Relaxed structures: ScTl2BiS4

In ScTl2BiS4, one S atom in 16 (6-fold site) was replaced by P, Cl or Se. All runs used one cell of 32 atoms, in which the atoms and the lattice relaxed.

ScTl2BiS4 (P2/m), relaxed in r2SCAN:
{"group": "P2/m", "cell": {"a": 6.911, "b": 3.947, "c": 7.769, "beta": 106.81}, "sites": [["Bi", "1f", 0, 0.5, 0.5], ["S", "2m", 0.2538, 0, 0.7021], ["S", "2n", 0.286, 0.5, 0.3074], ["Sc", "1g", 0.5, 0, 0.5], ["Tl", "1a", 0, 0, 0], ["Tl", "1e", 0.5, 0.5, 0]]}

ScTl2BiS4 (P2/m), relaxed in PBEsol:
{"group": "P2/m", "cell": {"a": 6.836, "b": 3.902, "c": 7.622, "beta": 106.93}, "sites": [["Bi", "1f", 0, 0.5, 0.5], ["S", "2m", 0.2561, 0, 0.7063], ["S", "2n", 0.2859, 0.5, 0.3042], ["Sc", "1g", 0.5, 0, 0.5], ["Tl", "1a", 0, 0, 0], ["Tl", "1e", 0.5, 0.5, 0]]}

P substituting for S (6-fold site) in ScTl2BiS4 (P2/m), 1 in 16, relaxed in r2SCAN:
32
Lattice="4.6884 0 7.3382 -6.9523 7.8761 -0.0002 -6.9523 -7.8761 -0.0002" pbc="T T T"
Tl -6.976 -3.949 0.031
Tl -10.435 -1.954 0.008
Tl -3.483 -1.945 0.016
Tl 0.005 0 0.025
Tl -3.483 1.945 0.016
Tl -10.435 1.954 0.008
Tl -6.976 3.949 0.031
S -2.48 -3.962 2.11
S -2.48 3.962 2.11
S -5.654 -1.979 2.22
S -9.402 0 2.184
S -2.442 0 2.163
S -5.654 1.979 2.22
S -5.659 -5.928 2.262
S -5.659 5.928 2.262
Sc -4.593 -3.947 3.639
Bi -8.096 -1.984 3.635
Sc -4.606 0 3.639
Bi -8.096 1.984 3.635
Sc -4.593 3.947 3.639
Sc 2.354 0 3.688
Bi -1.074 -1.912 3.774
Bi -1.074 1.912 3.774
S -3.538 -5.891 5.087
S -3.571 -1.972 5.074
S -6.789 0 5.116
S -3.571 1.972 5.074
S -3.538 5.891 5.087
S -6.755 -3.934 5.174
S -6.755 3.934 5.174
P 0.146 0 5.289
Tl -2.258 0 7.225

P substituting for S (6-fold site) in ScTl2BiS4 (P2/m), 1 in 16, relaxed in PBEsol:
32
Lattice="4.6393 0 7.1913 -6.8769 7.7851 -0.0018 -6.8769 -7.7851 -0.0018" pbc="T T T"
Tl -6.897 -3.902 0.021
Tl -10.318 -1.934 0.005
Tl -3.444 -1.926 0
Tl 0.003 0 0.013
Tl -10.318 1.934 0.005
Tl -3.444 1.926 0
Tl -6.897 3.902 0.021
S -2.45 -3.903 2.049
S -2.45 3.903 2.049
S -9.31 0 2.103
S -2.419 0 2.093
S -5.593 -5.853 2.185
S -5.589 -1.952 2.153
S -5.589 1.952 2.153
S -5.593 5.853 2.185
Sc -4.546 -3.9 3.567
Bi -8.006 -1.961 3.561
Sc -4.557 0 3.571
Sc 2.32 0 3.611
Bi -8.006 1.961 3.561
Sc -4.546 3.9 3.567
Bi -1.068 -1.891 3.692
Bi -1.068 1.891 3.692
S -3.511 -5.824 5.007
S -3.539 -1.949 4.996
S -3.539 1.949 4.996
S -3.511 5.824 5.007
S -6.673 -3.881 5.101
S -6.705 0 5.055
S -6.673 3.881 5.101
P 0.164 0 5.219
Tl -2.223 0 7.097

Cl substituting for S (6-fold site) in ScTl2BiS4 (P2/m), 1 in 16, relaxed in r2SCAN:
32
Lattice="4.7154 0 7.6767 -6.9058 7.7756 -0.055 -6.9058 -7.7756 -0.055" pbc="T T T"
Tl -3.451 -1.99 0.048
Tl -0.018 0 0.032
Tl -3.451 1.99 0.048
Tl -6.887 0 0.149
S -9.258 0 2.175
S -2.428 0 2.237
S -5.592 -5.838 2.332
S -2.377 -3.876 2.271
S -5.598 -1.941 2.346
S -5.598 1.941 2.346
S -2.377 3.876 2.271
S -5.592 5.838 2.332
Sc -11.363 0 3.64
Bi -1.188 -2.022 3.723
Bi -1.188 2.022 3.723
Sc -4.575 -3.906 3.801
Bi -7.978 -1.931 3.802
Sc -4.549 0 3.79
Bi -7.978 1.931 3.802
Sc -4.575 3.906 3.801
S -3.506 -5.843 5.219
S -3.511 -1.957 5.229
S -3.511 1.957 5.229
S -3.506 5.843 5.219
S -6.73 -3.909 5.295
S -6.704 0 5.336
S -6.73 3.909 5.295
Cl 0.353 0 5.36
Tl -2.185 -3.881 7.544
Tl -2.185 3.881 7.544
Tl -5.653 -1.948 7.565
Tl -5.653 1.948 7.565

Cl substituting for S (6-fold site) in ScTl2BiS4 (P2/m), 1 in 16, relaxed in PBEsol:
32
Lattice="4.6606 0 7.5092 -6.8291 7.6799 -0.0516 -6.8291 -7.6799 -0.0516" pbc="T T T"
Tl -3.413 -1.963 0.042
Tl -0.021 0 0.014
Tl -3.413 1.963 0.042
Tl -6.823 0 0.103
S -9.16 0 2.096
S -2.367 -3.844 2.181
S -2.408 0 2.157
S -2.367 3.844 2.181
S -5.529 -5.764 2.253
S -5.535 -1.92 2.271
S -5.535 1.92 2.271
S -5.529 5.764 2.253
Bi -1.167 -1.994 3.643
Sc -11.237 0 3.562
Bi -1.167 1.994 3.643
Sc -4.522 -3.853 3.723
Bi -7.894 -1.909 3.723
Sc -4.499 0 3.712
Bi -7.894 1.909 3.723
Sc -4.522 3.853 3.723
S -3.477 -5.775 5.142
S -3.477 5.775 5.142
S -6.643 -3.867 5.222
S -3.471 -1.929 5.153
Cl 0.336 0 5.244
S -3.471 1.929 5.153
S -6.643 3.867 5.222
S -6.619 0 5.265
Tl -2.157 -3.833 7.412
Tl -5.592 -1.928 7.405
Tl -5.592 1.928 7.405
Tl -2.157 3.833 7.412

Se substituting for S (6-fold site) in ScTl2BiS4 (P2/m), 1 in 16, relaxed in r2SCAN:
32
Lattice="4.6778 0 7.4599 -6.9292 7.9102 -0.0049 -6.9292 -7.9102 -0.0049" pbc="T T T"
Tl -6.979 0 0.022
Tl -0.006 0 0.009
Tl -3.429 -2.039 0.053
Tl -3.429 2.039 0.053
S -2.425 -3.989 2.229
S -9.368 0 2.21
S -2.436 0 2.204
S -2.425 3.989 2.229
S -5.64 -5.942 2.289
S -5.632 -1.98 2.274
S -5.632 1.98 2.274
S -5.64 5.942 2.289
Sc -4.594 -3.968 3.712
Bi -8.048 -1.974 3.729
Bi -1.15 -1.998 3.718
Sc -11.475 0 3.693
Sc -4.591 0 3.706
Bi -8.048 1.974 3.729
Bi -1.15 1.998 3.718
Sc -4.594 3.968 3.712
S -3.528 -5.933 5.147
S -3.55 -1.99 5.137
S -3.55 1.99 5.137
S -3.528 5.933 5.147
S -6.762 -3.952 5.208
S -6.733 0 5.229
S -6.762 3.952 5.208
Se 0.153 0 5.365
Tl -2.247 -3.943 7.437
Tl -5.723 -1.975 7.449
Tl -5.723 1.975 7.449
Tl -2.247 3.943 7.437

Se substituting for S (6-fold site) in ScTl2BiS4 (P2/m), 1 in 16, relaxed in PBEsol:
32
Lattice="4.6279 0 7.3154 -6.8537 7.82 -0.0058 -6.8537 -7.82 -0.0058" pbc="T T T"
Tl -3.391 -2.024 0.048
Tl -6.91 0 0.013
Tl -0.006 0 0.003
Tl -3.391 2.024 0.048
S -9.271 0 2.134
S -2.415 0 2.127
S -5.573 -5.873 2.219
S -2.402 -3.947 2.159
S -5.566 -1.958 2.208
S -5.566 1.958 2.208
S -2.402 3.947 2.159
S -5.573 5.873 2.219
Sc -4.544 -3.923 3.641
Bi -1.135 -1.974 3.642
Sc -11.351 0 3.62
Sc -4.539 0 3.634
Bi -1.135 1.974 3.642
Sc -4.544 3.923 3.641
Bi -7.959 -1.949 3.657
Bi -7.959 1.949 3.657
S -3.498 -5.867 5.071
S -6.681 -3.909 5.136
S -3.517 -1.966 5.061
S -3.517 1.966 5.061
S -6.681 3.909 5.136
S -3.498 5.867 5.071
S -6.649 0 5.161
Se 0.163 0 5.292
Tl -2.222 -3.899 7.296
Tl -5.658 -1.956 7.302
Tl -5.658 1.956 7.302
Tl -2.222 3.899 7.296
